Relaxed structures: CuInGeSe4

One point defect at a time was put into CuInGeSe4: Ge-on-Cu antisite; In vacancy; Cu-on-In antisite. The perfect cell has 35 atoms. Its lattice was held, and the atoms relaxed.

CuInGeSe4 (I-4), relaxed in r2SCAN (VASP):
{"group": "I-4", "cell": {"a": 5.803, "c": 10.7}, "sites": [["Cu", "2c", 0, 0.5, 0.25], ["Ge", "2b", 0, 0, 0.5], ["In", "2d", 0, 0.5, 0.75], ["Se", "8g", 0.2343, 0.7359, 0.3857]]}

CuInGeSe4 (I-4), relaxed in PBEsol (GPAW):
{"group": "I-4", "cell": {"a": 5.716, "c": 10.656}, "sites": [["Cu", "2c", 0, 0.5, 0.25], ["Ge", "2b", 0, 0, 0.5], ["In", "2d", 0, 0.5, 0.75], ["Se", "8g", 0.2274, 0.2598, 0.1123]]}

A neutral In vacancy in CuInGeSe4 (I-4), 35-atom cell, spin-polarized, relaxed in r2SCAN (VASP):
{"group": "I-4", "cell": {"a": 12.976, "c": 10.7}, "sites": [["Cu", "2c", 0, 0.5, 0.25], ["Cu", "8g", 0.0974, 0.2053, 0.7409], ["Ge", "2a", 0, 0, 0], ["Ge", "8g", 0.0957, 0.6991, 0.5052], ["In", "8g", 0.1001, 0.2029, 0.249], ["Se", "8g", 0.0399, 0.8486, 0.8833], ["Se", "8g", 0.0465, 0.3489, 0.6268], ["Se", "8g", 0.0477, 0.3603, 0.1118], ["Se", "8g", 0.0591, 0.8519, 0.385], ["Se", "8g", 0.2403, 0.2476, 0.8855]]}

A neutral In vacancy in CuInGeSe4 (I-4), 35-atom cell, spin-polarized, relaxed in PBEsol (GPAW) (doubtful):
{"group": "I-4", "cell": {"a": 12.781, "c": 10.656}, "sites": [["Cu", "2c", 0, 0.5, 0.25], ["Cu", "8g", 0.1017, 0.2046, 0.7429], ["Ge", "2a", 0, 0, 0], ["Ge", "8g", 0.0972, 0.6961, 0.5101], ["In", "8g", 0.0989, 0.2044, 0.2513], ["Se", "8g", 0.0401, 0.3562, 0.6446], ["Se", "8g", 0.0405, 0.8452, 0.8814], ["Se", "8g", 0.0407, 0.3593, 0.1086], ["Se", "8g", 0.0598, 0.8532, 0.3905], ["Se", "8g", 0.2387, 0.7581, 0.1105]]}

A neutral Cu-on-In antisite in CuInGeSe4 (I-4), 35-atom cell, relaxed in r2SCAN (VASP):
{"group": "I-4", "cell": {"a": 12.976, "c": 10.7}, "sites": [["Cu", "2c", 0, 0.5, 0.25], ["Cu", "2d", 0, 0.5, 0.75], ["Cu", "8g", 0.1005, 0.2019, 0.7449], ["Ge", "2a", 0, 0, 0], ["Ge", "8g", 0.0988, 0.6969, 0.5066], ["In", "8g", 0.0992, 0.2028, 0.2504], ["Se", "8g", 0.0404, 0.849, 0.882], ["Se", "8g", 0.0452, 0.3491, 0.6316], ["Se", "8g", 0.0455, 0.3596, 0.1116], ["Se", "8g", 0.0595, 0.8493, 0.3883], ["Se", "8g", 0.2413, 0.2449, 0.8862]]}

A neutral Cu-on-In antisite in CuInGeSe4 (I-4), 35-atom cell, relaxed in PBEsol (GPAW):
{"group": "I-4", "cell": {"a": 12.781, "c": 10.656}, "sites": [["Cu", "2c", 0, 0.5, 0.25], ["Cu", "2d", 0, 0.5, 0.75], ["Cu", "8g", 0.1016, 0.201, 0.7465], ["Ge", "2a", 0, 0, 0], ["Ge", "8g", 0.0986, 0.697, 0.5062], ["In", "8g", 0.0991, 0.2029, 0.2506], ["Se", "8g", 0.0409, 0.3589, 0.1098], ["Se", "8g", 0.0411, 0.8444, 0.8838], ["Se", "8g", 0.0489, 0.35, 0.6313], ["Se", "8g", 0.0588, 0.8541, 0.3902], ["Se", "8g", 0.2402, 0.7578, 0.1112]]}
